Relaxed structures: TiMnO4

One point defect at a time was put into TiMnO4: O vacancy (next to 2 Mn and 1 Ti); Ti vacancy. The perfect cell has 36 atoms. Its lattice was held, and the atoms relaxed.

A neutral O vacancy (next to 2 Mn and 1 Ti) in TiMnO4 (P21/c), 36-atom cell, spin-polarized, relaxed in r2SCAN:
35
Lattice="2.176 -4.5077 -4.8693 5.3539 4.5077 0.0041 3.1779 -4.5077 4.8733" pbc="T T T"
Mn 2.178 -4.498 -4.805
O 6.459 -1.386 -4.146
O 2.199 -3.621 -3.179
O 4.954 -3.143 -3.177
Mn 1.13 -2.293 -2.452
Ti 3.843 -4.541 -2.413
Mn 6.415 -2.214 -2.434
Ti 3.789 0.007 -2.425
O 5.229 -0.864 -1.761
O 2.607 -1.431 -1.736
O 7.989 -1.442 -1.741
O 5.312 -5.415 -1.635
O 6.486 -3.174 -0.766
O 9.189 -3.699 -0.712
O 3.835 -3.647 -0.699
O 3.787 0.887 -0.717
O 6.471 1.372 -0.733
Ti 8.003 -6.765 0
Mn 5.34 -4.497 0.042
Ti 8.027 -2.306 -0.044
Ti 2.673 -2.249 -0.013
Mn 5.317 0.008 -0.033
O 6.853 -5.333 0.71
O 1.516 -0.822 0.714
O 6.819 -0.777 0.743
O 4.221 -5.853 0.776
O 4.18 -1.292 0.821
O 5.343 -3.571 1.668
O 2.69 -3.103 1.747
O 8.09 -3.045 1.733
Mn 4.254 -2.25 2.43
Ti 7.177 -0.18 2.472
O 5.754 -1.344 3.122
O 8.591 -0.93 3.246
O 4.286 -3.139 4.12

A neutral O vacancy (next to 2 Mn and 1 Ti) in TiMnO4 (P21/c), 36-atom cell, spin-polarized, relaxed in PBEsol:
35
Lattice="2.1784 -4.5051 -4.8425 5.3341 4.5051 -0.0075 3.1557 -4.5051 4.835" pbc="T T T"
Mn 2.183 -4.5 -4.777
O 6.455 -1.391 -4.112
O 2.193 -3.621 -3.168
O 4.945 -3.13 -3.148
Ti 3.812 -4.526 -2.406
Mn 1.133 -2.297 -2.431
Mn 6.347 -2.157 -2.403
O 7.939 -1.435 -1.76
O 5.242 -0.879 -1.759
O 2.616 -1.43 -1.736
O 5.297 -5.416 -1.643
O 6.45 -3.165 -0.792
O 9.15 -3.692 -0.724
O 3.821 -3.647 -0.695
O 3.788 0.87 -0.714
O 6.443 1.356 -0.742
Mn 5.309 -0.02 -0.075
Mn 5.326 -4.499 0.006
Ti 8.011 -2.294 -0.049
Ti 2.659 -2.247 -0.006
O 6.846 -5.335 0.683
O 1.528 -0.824 0.702
O 6.795 -0.782 0.716
O 4.211 -5.853 0.757
O 4.185 -1.291 0.799
O 5.325 -3.578 1.644
O 2.685 -3.104 1.735
O 8.051 -3.053 1.712
Ti 6.871 -4.466 2.398
Mn 4.229 -2.236 2.409
Ti 7.15 -0.172 2.454
O 5.735 -1.348 3.09
O 8.558 -0.936 3.218
O 4.258 -3.142 4.083
Ti 5.793 -2.26 4.818

A neutral O vacancy (next to 2 Mn and 1 Ti) in TiMnO4 (P21/c), 36-atom cell, spin-polarized, relaxed in r2SCAN+rVV10:
35
Lattice="2.1697 -4.4961 -4.8576 5.3412 4.4962 0.0053 3.1714 -4.4962 4.863" pbc="T T T"
Mn 2.171 -4.484 -4.796
O 6.446 -1.385 -4.137
O 2.19 -3.613 -3.169
O 4.939 -3.137 -3.167
Ti 3.829 -4.529 -2.406
Mn 1.125 -2.286 -2.445
Mn 6.404 -2.217 -2.43
Ti 3.781 0.005 -2.417
O 5.225 -0.865 -1.755
O 2.603 -1.427 -1.735
O 7.973 -1.442 -1.741
O 5.3 -5.403 -1.629
O 6.469 -3.169 -0.764
O 9.164 -3.689 -0.705
O 3.824 -3.638 -0.694
O 3.776 0.883 -0.714
O 6.453 1.369 -0.728
Ti 7.985 -6.745 0.004
Mn 5.328 -4.485 0.042
Ti 8.003 -2.292 -0.037
Ti 2.667 -2.239 -0.011
Mn 5.305 0.009 -0.03
O 6.84 -5.32 0.708
O 1.515 -0.818 0.708
O 6.808 -0.779 0.737
O 4.213 -5.839 0.775
O 4.173 -1.286 0.82
O 5.33 -3.563 1.667
O 2.68 -3.092 1.745
O 8.068 -3.037 1.734
Mn 4.243 -2.244 2.428
Ti 7.155 -0.174 2.47
O 5.74 -1.339 3.114
O 8.572 -0.924 3.24
O 4.274 -3.131 4.112

A neutral Ti vacancy in TiMnO4 (P21/c), 36-atom cell, spin-polarized, relaxed in r2SCAN:
{"group": "P-1", "cell": {"a": 6.983, "b": 6.999, "c": 7.36, "alpha": 86.34, "beta": 86.09, "gamma": 79.76}, "sites": [["Mn", "1a", 0, 0, 0], ["Mn", "1d", 0.5, 0, 0], ["Mn", "2i", 0.159, 0.6705, 0.662], ["Mn", "2i", 0.3514, 0.3257, 0.3135], ["O", "2i", 0.0613, 0.7499, 0.8982], ["O", "2i", 0.0785, 0.8828, 0.2238], ["O", "2i", 0.0891, 0.2815, 0.4268], ["O", "2i", 0.1254, 0.4259, 0.7685], ["O", "2i", 0.2083, 0.9104, 0.5651], ["O", "2i", 0.2384, 0.4337, 0.1328], ["O", "2i", 0.2456, 0.0524, 0.9066], ["O", "2i", 0.2744, 0.582, 0.436], ["O", "2i", 0.3925, 0.0851, 0.2313], ["O", "2i", 0.4127, 0.2194, 0.5521], ["O", "2i", 0.425, 0.6294, 0.7314], ["O", "2i", 0.4573, 0.7634, 0.1008], ["Ti", "1c", 0, 0.5, 0], ["Ti", "2i", 0.1721, 0.1605, 0.6602], ["Ti", "2i", 0.3383, 0.8113, 0.318]]}

A neutral Ti vacancy in TiMnO4 (P21/c), 36-atom cell, spin-polarized, relaxed in PBEsol:
{"group": "P-1", "cell": {"a": 6.964, "b": 6.982, "c": 7.323, "alpha": 86.08, "beta": 85.77, "gamma": 79.76}, "sites": [["Mn", "1a", 0, 0, 0], ["Mn", "1d", 0.5, 0, 0], ["Mn", "2i", 0.1663, 0.6689, 0.6645], ["Mn", "2i", 0.3501, 0.3269, 0.3144], ["O", "2i", 0.0599, 0.751, 0.8977], ["O", "2i", 0.0797, 0.8819, 0.2226], ["O", "2i", 0.0862, 0.283, 0.4262], ["O", "2i", 0.1272, 0.4254, 0.7687], ["O", "2i", 0.2079, 0.9106, 0.5648], ["O", "2i", 0.2381, 0.433, 0.1328], ["O", "2i", 0.2453, 0.051, 0.9078], ["O", "2i", 0.276, 0.5809, 0.4356], ["O", "2i", 0.3911, 0.0851, 0.231], ["O", "2i", 0.4128, 0.2197, 0.5524], ["O", "2i", 0.422, 0.6333, 0.7334], ["O", "2i", 0.4594, 0.7636, 0.0987], ["Ti", "1c", 0, 0.5, 0], ["Ti", "2i", 0.1673, 0.1631, 0.6558], ["Ti", "2i", 0.3402, 0.8114, 0.3188]]}

A neutral Ti vacancy in TiMnO4 (P21/c), 36-atom cell, spin-polarized, relaxed in r2SCAN+rVV10:
{"group": "P-1", "cell": {"a": 6.966, "b": 6.982, "c": 7.343, "alpha": 86.36, "beta": 86.11, "gamma": 79.75}, "sites": [["Mn", "1a", 0, 0, 0], ["Mn", "1d", 0.5, 0, 0], ["Mn", "2i", 0.1601, 0.67, 0.6622], ["Mn", "2i", 0.3511, 0.3265, 0.3137], ["O", "2i", 0.0615, 0.7502, 0.8981], ["O", "2i", 0.0788, 0.8828, 0.2238], ["O", "2i", 0.0893, 0.2817, 0.4262], ["O", "2i", 0.1252, 0.4253, 0.7682], ["O", "2i", 0.2084, 0.9102, 0.5646], ["O", "2i", 0.239, 0.4337, 0.1314], ["O", "2i", 0.2456, 0.0525, 0.9068], ["O", "2i", 0.2746, 0.5811, 0.4356], ["O", "2i", 0.3925, 0.0844, 0.2315], ["O", "2i", 0.4133, 0.2196, 0.5523], ["O", "2i", 0.4242, 0.629, 0.7326], ["O", "2i", 0.4579, 0.7617, 0.099], ["Ti", "1c", 0, 0.5, 0], ["Ti", "2i", 0.1714, 0.1607, 0.6593], ["Ti", "2i", 0.3394, 0.811, 0.3171]]}
